Relaxed structures: Re2O4Cl5

In Re2O4Cl5, every O atom was replaced by S or Se. Each began in the structure of Re2O4Cl5, and the atoms and the lattice relaxed within its symmetry.

Re2S4Cl5 (P1), spin-polarized, relaxed in rev-vdW-DF2 (VASP):
11
Lattice="0.699 -6.143 -0.3222 6.0517 -0.3131 -0.3418 2.3117 -1.0533 7.4518" pbc="T T T"
Cl 4.434 -1.946 -0.235
S 5.97 -4.938 0.512
Cl 1.206 -1.269 1.51
Cl 3.071 -4.243 2.321
S 4.362 -1.072 3.433
Re 4.281 -3.136 3.846
S 6.246 -3.92 3.893
Cl 8.256 -6.944 4.704
S 3.445 -3.342 5.797
Cl 5.041 -6.325 6.446
Re 2.323 -1.053 7.444

Re2Se4Cl5 (P1), spin-polarized, relaxed in rev-vdW-DF2 (VASP):
11
Lattice="0.5873 -6.4072 -0.3887 6.2058 -0.193 -0.4488 2.1928 -0.9893 7.2582" pbc="T T T"
Cl 4.538 -1.779 -0.286
Se 5.957 -4.891 0.263
Cl 1.161 -1.178 1.592
Cl 3.018 -4.276 2.108
Se 4.355 -1.027 3.269
Se 6.33 -4.075 3.673
Re 4.247 -3.222 3.66
Cl 8.212 -7.108 4.265
Se 3.36 -3.413 5.742
Cl 4.822 -6.537 6.153
Re 2.205 -0.992 7.221
